Mg2HfZr3In2 (Fmmm)

Mg2HfZr3In2 was modelled from MgZr2In (P4/mmm) by replacing 25% of the Zr by Hf in an ordered pattern.

How was it computed?
The geometry is from r2SCAN (our DFT code, 500 eV cutoff) under symmetry constraints. Values from the hybrid HSE06 (our DFT code), PBEsol (our DFT code) and the machine-learned potential PET-OMat-S follow a separate relaxation.

Computing times, on virtual CPUs of a shared AMD EPYC server
Method | k-points | One run
r2SCAN (our DFT code) | 8×8×8 | 1.9 min on 1 CPU
r2SCAN (VASP) | 8×8×8 | not given
PBEsol (our DFT code) | 8×8×8 | 75 s on 1 CPU
r2SCAN+SOC (our DFT code) | 8×8×8 | 72 s on 4 CPUs
MS0 (VASP) | 8×8×8 | not given
HSE06 (our DFT code) | 7×7×7 | 63 s on 8 CPUs
PET-OMat-S | n/a | under 1 s on 1 CPU
One run is the wall time to compute the 8-atom cell from scratch, at fixed geometry with those k-points, plus any analysis of its bands, orbitals and charges, which differs between methods.

HSE06 tends to make a metal's bands too wide and its moments too large, so a GGA is often nearer to measurement. The density of states is a broadened average over interpolated bands, and can be 20% or more from the value at the Fermi level itself.

Where are the atoms?
The crystal is orthorhombic (Fmmm). Its primitive cell in extended XYZ format, in Å:
8
Lattice="-4.4022 4.4048 0 -4.4022 -4.4048 0 4.4022 0 4.4722" pbc="T T T"
Mg 0 0 0
Mg -4.402 0 0
Hf 0 2.202 2.236
Zr 0 -2.202 2.236
Zr 2.201 0 2.236
Zr -2.201 0 2.236
In -2.201 -2.202 0
In -2.201 2.202 0

What does the calculation predict?
Property | r2SCAN | HSE06 | PBEsol | PET-OMat-S
Formation energy (eV/atom) | −0.212 | −0.182 | −0.187 | −0.149
Volume per atom (Å³) | 21.68 | 21.68 | 21.01 | 21.78
Bulk modulus (GPa) | n/a | n/a | 90 | 82
Density of states within 0.4 eV of E_F (states/eV per atom) | 0.77 | 0.66 | 0.82 | n/a
Shear modulus (GPa) | n/a | n/a | 43 | 39
Debye temperature from elasticity (K) | n/a | n/a | 293 | 282

It has no band gap in r2SCAN, and the states at the Fermi level are mainly Zr d and Hf d. It has none in HSE06 either.

What is known of its stability?
At 0 K, PET-OMat-S finds no imaginary vibration in a supercell of 64 atoms.